Relaxed structures: Sc4C3

Biaxial strain was applied to Sc4C3 in the (001) plane. Positive strain is tensile. The atoms and the rest of the lattice relaxed, so that the only stress is the imposed one.

Sc4C3 (I-43d), +0.5% biaxial strain in the (001) plane, relaxed in HSE06 (VASP):
{"group": "I-42d", "cell": {"a": 7.241, "c": 7.184}, "sites": [["C", "4b", 0, 0, 0.5], ["C", "8d", 0.1278, 0.75, 0.125], ["Sc", "16e", 0.0484, 0.7023, 0.4234]]}

Sc4C3 (I-43d), +0.5% biaxial strain in the (001) plane, relaxed in PBEsol (VASP):
{"group": "I-42d", "cell": {"a": 7.176, "c": 7.12}, "sites": [["C", "4b", 0, 0, 0.5], ["C", "8d", 0.1274, 0.75, 0.125], ["Sc", "16e", 0.0509, 0.6996, 0.426]]}

Sc4C3 (I-43d), +0.5% biaxial strain in the (001) plane, relaxed in r2SCAN (VASP):
{"group": "I-42d", "cell": {"a": 7.253, "c": 7.195}, "sites": [["C", "4b", 0, 0, 0.5], ["C", "8d", 0.1279, 0.75, 0.125], ["Sc", "16e", 0.049, 0.7016, 0.424]]}

Sc4C3 (I-43d), +1% biaxial strain in the (001) plane, relaxed in HSE06 (VASP):
{"group": "I-42d", "cell": {"a": 7.277, "c": 7.162}, "sites": [["C", "4b", 0, 0, 0.5], ["C", "8d", 0.1311, 0.75, 0.125], ["Sc", "16e", 0.0483, 0.7033, 0.423]]}

Sc4C3 (I-43d), +1% biaxial strain in the (001) plane, relaxed in PBEsol (VASP):
{"group": "I-42d", "cell": {"a": 7.211, "c": 7.099}, "sites": [["C", "4b", 0, 0, 0.5], ["C", "8d", 0.1303, 0.75, 0.125], ["Sc", "16e", 0.0505, 0.7005, 0.4256]]}

Sc4C3 (I-43d), +1% biaxial strain in the (001) plane, relaxed in r2SCAN (VASP):
{"group": "I-42d", "cell": {"a": 7.289, "c": 7.172}, "sites": [["C", "4b", 0, 0, 0.5], ["C", "8d", 0.1311, 0.75, 0.125], ["Sc", "16e", 0.0488, 0.7027, 0.4237]]}

Sc4C3 (I-43d), +1.5% biaxial strain in the (001) plane, relaxed in HSE06 (VASP):
{"group": "I-42d", "cell": {"a": 7.313, "c": 7.139}, "sites": [["C", "4b", 0, 0, 0.5], ["C", "8d", 0.1348, 0.75, 0.125], ["Sc", "16e", 0.0481, 0.7046, 0.4226]]}

Sc4C3 (I-43d), +1.5% biaxial strain in the (001) plane, relaxed in PBEsol (VASP):
{"group": "I-42d", "cell": {"a": 7.247, "c": 7.078}, "sites": [["C", "4b", 0, 0, 0.5], ["C", "8d", 0.1335, 0.75, 0.125], ["Sc", "16e", 0.0503, 0.7016, 0.4252]]}

Sc4C3 (I-43d), +1.5% biaxial strain in the (001) plane, relaxed in r2SCAN (VASP):
{"group": "I-42d", "cell": {"a": 7.325, "c": 7.148}, "sites": [["C", "4b", 0, 0, 0.5], ["C", "8d", 0.1347, 0.75, 0.125], ["Sc", "16e", 0.0487, 0.704, 0.4232]]}

Sc4C3 (I-43d), +1.5% biaxial strain in the (001) plane, other dimensions held, relaxed in HSE06 (VASP):
{"group": "I-42d", "cell": {"a": 7.313, "c": 7.205}, "sites": [["C", "4b", 0, 0, 0.5], ["C", "8d", 0.1314, 0.75, 0.125], ["Sc", "16e", 0.0473, 0.7046, 0.4218]]}

Sc4C3 (I-43d), +1.5% biaxial strain in the (001) plane, other dimensions held, relaxed in PBEsol (VASP):
{"group": "I-42d", "cell": {"a": 7.247, "c": 7.14}, "sites": [["C", "4b", 0, 0, 0.5], ["C", "8d", 0.1306, 0.75, 0.125], ["Sc", "16e", 0.0496, 0.7017, 0.4245]]}

Sc4C3 (I-43d), +1.5% biaxial strain in the (001) plane, other dimensions held, relaxed in r2SCAN (VASP):
{"group": "I-42d", "cell": {"a": 7.325, "c": 7.217}, "sites": [["C", "4b", 0, 0, 0.5], ["C", "8d", 0.1313, 0.75, 0.125], ["Sc", "16e", 0.0478, 0.704, 0.4225]]}
